Trigonal Gd2Pt6Al3 from first principles

The starting structure is that of Eu2Au6Al3 (R-3c), with Eu replaced by Gd, and Au replaced by Pt.

Method
VASP relaxed the atoms and the lattice in PBE+U, with PBE PAW potentials (Al, Gd, Pt), a 520 eV cutoff, Gaussian smearing of 0.1 eV, U = 6 eV on Gd f and 4×4×4 k-points along the computed cell's own vectors. The spins are collinear and spin–orbit coupling is left out, so no moment has an orbital part. An atom's moment is the part within a sphere round it, so the atoms' moments needn't add up to the cell's. In a test, a search of spin orders like the one below ended with antiparallel spins for three in four known antiferromagnets, and with parallel ones for seven in eight ferromagnets.

Computing times, on virtual CPUs of a shared Intel Xeon server
Method | k-points | Work | Runs | Total CPU time
PBE+U (VASP) | 4×4×4 | 1 cell of 22 atoms, relaxed | 5 | 13 h
A total includes any relaxation, mostly from another method's geometry, and further runs for band edges, spin states, other properties or references, whose cells and meshes can differ.

The PBE+U formation energy is against the pure elements, each relaxed by the same method, and has no fitted corrections. In a test on known compounds, such values lay typically 0.05 eV per atom from measured enthalpies, and over 0.18 in one case of ten. It doesn't show whether the crystal is stable against other compounds.

Results
Net spin moment of the 22-atom cell: PBE+U gives 28.53 μB
Formation energy: PBE+U gives −1.030 eV/atom
Volume: PBE+U gives 18.45 Å³ per atom

In PBE+U the state given has parallel spins, and no gap or one of under 0.1 eV. Its spins started with sizes of 7 μB on Gd. The crystal was first relaxed from a start with parallel spins, and two other patterns of signs were then tried at that geometry. The first state is the one given. The nearest other had antiparallel spins that cancel, and lay 1 meV per atom of Gd above it. So small a difference leaves the true order open. The relaxation kept the symmetry of the atoms and their starting spins. Any distortions of under 0.02 Å were then averaged out.

Structure
The crystal is trigonal, R-3c (No. 167, hexagonal axes), with a = 8.115 Å, c = 21.355 Å. These and the sites are of the conventional cell, and the computed one has 22 atoms.

Element | Site | Position | Spin moment in PBE+U (μB)
Al | 18e | 0, 0.2075, 3/4 | 0.00
Gd | 12c | 0, 0, 0.0935 | 6.90
Pt | 36f | 0.0230, 0.3111, 0.1836 | −0.02